Relaxed structures: Sn2Si5

In Sn2Si5, one Sn atom in 12 (site 1 of 4) was replaced by Sb or Er. All runs used one cell of 42 atoms, in which the atoms and the lattice relaxed.

Sn2Si5 (R3m), relaxed in LDA (CP2K):
{"group": "R3m", "cell": {"a": 4.022, "c": 69.14}, "sites": [["Si", "3a", 0, 0, 0.0751], ["Si", "3a", 0, 0, 0.2133], ["Si", "3a", 0, 0, 0.3579], ["Si", "3a", 0, 0, 0.4626], ["Si", "3a", 0, 0, 0.4963], ["Si", "3a", 0, 0, 0.6073], ["Si", "3a", 0, 0, 0.6409], ["Si", "3a", 0, 0, 0.752], ["Si", "3a", 0, 0, 0.7858], ["Si", "3a", 0, 0, 0.9305], ["Sn", "3a", 0, 0, 0.038], ["Sn", "3a", 0, 0, 0.1764], ["Sn", "3a", 0, 0, 0.3211], ["Sn", "3a", 0, 0, 0.8934]]}

Sb substituting for Sn (site 1 of 4) in Sn2Si5 (R3m), 1 in 12, relaxed in r2SCAN (our DFT code):
42
Lattice="-6.1199 3.5333 0 -6.1199 -3.5333 0 -2.0401 1.1779 23.3262" pbc="T T T"
Sn -8.16 -2.344 0.881
Sn -10.189 1.172 0.881
Sn -6.13 1.172 0.881
Si -6.113 -1.181 1.825
Si -8.16 2.363 1.825
Si -4.086 2.352 1.825
Si -6.117 -1.179 4.175
Si -8.16 2.359 4.175
Si -4.083 2.354 4.175
Si -8.16 0 4.858
Si -4.08 0 4.866
Si -6.12 3.534 4.866
Sn -12.239 0.001 7.473
Sn -8.161 0 7.469
Sn -4.08 -0.001 7.473
Si -8.16 -2.355 8.421
Si -10.199 1.177 8.425
Si -6.121 1.177 8.421
Sn -10.199 1.178 11.015
Sn -6.12 1.178 11.009
Sn -2.04 1.178 11.009
Si -6.121 -1.177 11.962
Si -8.158 2.357 11.962
Si -4.08 2.353 11.962
Si -6.121 -1.177 14.309
Si -8.159 2.356 14.309
Si -4.08 2.355 14.309
Si -12.233 0.004 14.989
Si -8.167 0.004 14.988
Si -4.08 -0.008 14.989
Si -8.15 -0.006 17.347
Si -4.08 0.012 17.347
Si -6.13 3.528 17.347
Si -10.2 1.178 17.961
Si -6.12 1.178 17.997
Si -2.04 1.178 17.997
Sb -10.2 1.178 20.618
Sn -6.12 1.178 20.588
Sn -2.04 1.178 20.588
Si -6.132 -1.171 21.612
Si -4.08 2.342 21.612
Si -8.148 2.363 21.612

Sb substituting for Sn (site 1 of 4) in Sn2Si5 (R3m), 1 in 12, relaxed in PBEsol (our DFT code):
42
Lattice="-6.1015 3.5227 0.0003 -6.1018 -3.5232 0.0001 -2.0347 1.1747 23.2437" pbc="T T T"
Sn -8.136 -2.335 0.875
Sn -10.158 1.167 0.876
Sn -6.113 1.167 0.875
Si -6.094 -1.179 1.822
Si -4.076 2.344 1.822
Si -8.135 2.357 1.822
Si -6.099 -1.176 4.167
Si -4.071 2.347 4.167
Si -8.135 2.352 4.167
Si -8.136 0 4.836
Si -4.068 -0.001 4.845
Si -6.101 3.523 4.846
Sn -12.202 0 7.444
Sn -8.137 0 7.438
Sn -4.068 -0.001 7.444
Si -8.136 -2.348 8.394
Si -10.169 1.173 8.4
Si -6.103 1.174 8.394
Sn -8.136 -2.348 10.972
Sn -10.169 1.174 10.981
Sn -6.103 1.174 10.972
Si -6.104 -1.173 11.927
Si -4.069 2.346 11.927
Si -8.134 2.351 11.927
Si -6.104 -1.173 14.27
Si -8.134 2.35 14.27
Si -4.068 2.347 14.27
Si -12.197 0.004 14.934
Si -8.144 0.004 14.933
Si -4.068 -0.008 14.933
Si -8.126 -0.006 17.286
Si -4.069 0.012 17.286
Si -6.112 3.517 17.286
Si -10.17 1.174 17.89
Si -6.102 1.175 17.922
Si -2.035 1.175 17.922
Sb -10.17 1.174 20.536
Sn -6.102 1.174 20.505
Sn -2.034 1.175 20.505
Si -6.116 -1.166 21.533
Si -4.068 2.334 21.533
Si -8.123 2.356 21.533

Sb substituting for Sn (site 1 of 4) in Sn2Si5 (R3m), 1 in 12, relaxed in LDA (CP2K):
42
Lattice="-6.0375 3.4857 0.0001 -6.0374 -3.4857 0 -2.0128 1.1621 22.9815" pbc="T T T"
Sn -8.05 -2.313 0.872
Sn -10.053 1.157 0.872
Sn -6.047 1.157 0.872
Si -6.032 -1.165 1.79
Si -8.05 2.331 1.79
Si -4.031 2.32 1.79
Si -6.035 -1.163 4.118
Si -8.05 2.327 4.118
Si -4.027 2.322 4.118
Si -8.05 0 4.795
Si -4.025 0 4.803
Si -6.037 3.486 4.803
Sn -12.074 0.001 7.368
Sn -8.051 0.001 7.363
Sn -4.025 -0.001 7.368
Si -8.05 -2.323 8.291
Si -10.062 1.162 8.296
Si -6.038 1.162 8.291
Sn -10.062 1.162 10.846
Sn -6.038 1.162 10.84
Sn -2.013 1.163 10.84
Si -6.039 -1.161 11.767
Si -8.048 2.325 11.767
Si -4.025 2.322 11.767
Si -6.039 -1.161 14.093
Si -8.049 2.325 14.093
Si -4.025 2.322 14.093
Si -12.069 0.004 14.76
Si -8.056 0.004 14.76
Si -4.025 -0.007 14.76
Si -8.039 -0.006 17.095
Si -4.025 0.013 17.095
Si -6.049 3.48 17.095
Si -10.063 1.162 17.699
Si -6.038 1.162 17.742
Si -2.013 1.162 17.742
Sb -10.063 1.162 20.321
Sn -6.038 1.162 20.293
Sn -2.013 1.162 20.293
Si -6.06 -1.149 21.3
Si -8.028 2.337 21.299
Si -4.025 2.299 21.299
